Relaxed structures: LiAlO2

Films of LiAlO2 with (001) faces were cut to different thicknesses. Each has the bulk's composition, and bare surfaces. The in-plane lattice was held at the bulk's, and all atoms relaxed.

The (001) surface of LiAlO2 (P41212), 4.7 Å film, relaxed in PBEsol (Quantum ESPRESSO):
12
Lattice="5.1761 0 0 0 5.1761 0 0 0 16.3934" pbc="T T F"
Li 3.437 4.466 6.522
O 4.295 0.877 6.573
O 1.498 4.307 6.733
Al 0.737 0.661 6.934
O 1.623 1.654 8.016
Li 3.599 1.577 8.197
Al 1.79 3.386 8.197
O 3.522 3.553 8.377
Al 4.515 4.439 9.459
O 0.869 3.678 9.661
O 4.299 0.881 9.82
Li 0.71 1.739 9.871

The (001) surface of LiAlO2 (P41212), 6.3 Å film, relaxed in PBEsol (Quantum ESPRESSO):
16
Lattice="5.1761 0 0 0 5.1761 0 0 0 17.9596" pbc="T T F"
Li 3.515 4.416 6.523
O 4.335 0.843 6.588
O 1.609 4.34 6.689
Al 0.775 0.642 6.968
Li 3.587 1.583 8.093
O 1.558 1.723 8.066
Al 1.788 3.456 8.204
O 3.537 3.513 8.449
O 0.949 4.251 9.511
Al 4.376 4.308 9.755
O 4.146 0.865 9.894
Li 0.999 1.005 9.866
Al 3.363 1.946 10.992
O 4.197 3.424 11.27
O 1.747 1.746 11.371
Li 0.927 3.348 11.437

The (001) surface of LiAlO2 (P41212), 7.8 Å film, relaxed in PBEsol (Quantum ESPRESSO):
20
Lattice="5.1761 0 0 0 5.1761 0 0 0 19.5258" pbc="T T F"
Li 3.457 4.528 6.547
O 4.281 0.971 6.572
O 1.511 4.404 6.692
Al 0.722 0.736 6.919
Li 3.586 1.674 8.142
O 1.536 1.762 8.059
Al 1.746 3.508 8.192
O 3.504 3.64 8.346
O 0.889 4.168 9.582
Li 1.004 1.004 9.763
Al 4.297 4.297 9.763
O 4.168 0.889 9.944
O 3.64 3.504 11.18
Al 3.508 1.746 11.334
Li 1.674 3.586 11.384
O 1.762 1.536 11.467
Al 0.736 0.722 12.606
O 4.404 1.511 12.833
Li 4.528 3.457 12.978
O 0.971 4.281 12.954

The (001) surface of LiAlO2 (P41212), 9.4 Å film, relaxed in PBEsol (Quantum ESPRESSO):
24
Lattice="5.1761 0 0 0 5.1761 0 0 0 21.0919" pbc="T T F"
Li 3.405 4.491 6.538
O 4.221 0.934 6.562
O 1.462 4.385 6.702
Al 0.658 0.711 6.933
Li 3.513 1.623 8.138
O 1.461 1.741 8.074
Al 1.701 3.482 8.191
O 3.459 3.588 8.354
O 0.859 4.157 9.588
Li 0.938 0.998 9.816
Al 4.26 4.262 9.756
O 4.071 0.848 9.883
O 3.693 3.436 11.209
Al 3.504 1.673 11.336
Li 1.65 3.586 11.276
O 1.729 1.569 11.504
O 4.305 1 12.738
Al 0.887 0.893 12.901
Li 4.251 4.211 12.954
O 1.127 4.329 13.018
Al 1.93 3.299 14.159
O 1.126 1.797 14.39
O 3.544 3.522 14.529
Li 4.359 1.903 14.554
